Relaxed structures: H4FeMnO4

In H4FeMnO4, one Mn atom in 4 was replaced by Al, Cu or Ga. All runs used one cell of 40 atoms, in which the atoms and the lattice relaxed.

Al substituting for Mn in H4FeMnO4 (P2/m), 1 in 4, spin-polarized, not the ground state, relaxed in rVV10:
{"group": "C2/m", "cell": {"a": 9.22, "b": 13.085, "c": 7.299, "beta": 128.68}, "sites": [["Al", "2a", 0, 0, 0], ["Fe", "8j", 0.2489, 0.3751, 0.5026], ["H", "4i", 0.1069, 0, 0.6483], ["H", "4i", 0.1419, 0.5, 0.7114], ["H", "8j", 0.1091, 0.2431, 0.6595], ["H", "8j", 0.1295, 0.3666, 0.8103], ["H", "8j", 0.1447, 0.108, 0.8576], ["Mn", "2b", 0, 0.5, 0], ["Mn", "4g", 0, 0.25, 0], ["O", "4i", 0.2188, 0, 0.6615], ["O", "4i", 0.2467, 0.5, 0.7093], ["O", "8j", 0.0342, 0.3739, 0.8295], ["O", "8j", 0.0368, 0.1093, 0.8535], ["O", "8j", 0.2178, 0.249, 0.6661]]}

Cu substituting for Mn in H4FeMnO4 (P2/m), 1 in 4, spin-polarized, not the ground state, relaxed in rVV10:
{"group": "P-1", "cell": {"a": 7.372, "b": 7.386, "c": 7.996, "alpha": 110.92, "beta": 110.74, "gamma": 103.21}, "sites": [["Cu", "1c", 0, 0.5, 0], ["Fe", "2i", 0.1244, 0.1256, 0.753], ["Fe", "2i", 0.3712, 0.3722, 0.2473], ["H", "2i", 0.0476, 0.9009, 0.0001], ["H", "2i", 0.065, 0.7453, 0.753], ["H", "2i", 0.1862, 0.5112, 0.762], ["H", "2i", 0.2025, 0.3632, 0.5056], ["H", "2i", 0.302, 0.1414, 0.5035], ["H", "2i", 0.3121, 0.9901, 0.2457], ["H", "2i", 0.4276, 0.7483, 0.2391], ["H", "2i", 0.4471, 0.6055, 0.9989], ["Mn", "1d", 0.5, 0, 0], ["Mn", "2i", 0.2471, 0.7471, 0.4935], ["O", "2i", 0.0612, 0.2036, 0.0004], ["O", "2i", 0.0781, 0.3983, 0.7534], ["O", "2i", 0.1728, 0.8458, 0.7484], ["O", "2i", 0.1942, 0.033, 0.5005], ["O", "2i", 0.3062, 0.468, 0.501], ["O", "2i", 0.327, 0.6453, 0.248], ["O", "2i", 0.4241, 0.0969, 0.2516], ["O", "2i", 0.4491, 0.2845, 0.0001]]}

Ga substituting for Mn in H4FeMnO4 (P2/m), 1 in 4, spin-polarized, not the ground state, relaxed in rVV10:
{"group": "C2/m", "cell": {"a": 9.177, "b": 13.181, "c": 7.334, "beta": 128.5}, "sites": [["Fe", "8j", 0.2474, 0.3748, 0.4993], ["Ga", "2a", 0, 0, 0], ["H", "4i", 0.1065, 0, 0.6494], ["H", "4i", 0.1336, 0.5, 0.7001], ["H", "8j", 0.1093, 0.2436, 0.6593], ["H", "8j", 0.1308, 0.367, 0.8123], ["H", "8j", 0.1443, 0.1108, 0.8522], ["Mn", "2b", 0, 0.5, 0], ["Mn", "4g", 0, 0.2511, 0], ["O", "4i", 0.2189, 0, 0.6623], ["O", "4i", 0.2362, 0.5, 0.6923], ["O", "8j", 0.034, 0.1151, 0.8441], ["O", "8j", 0.0353, 0.3745, 0.8318], ["O", "8j", 0.2186, 0.2498, 0.6663]]}
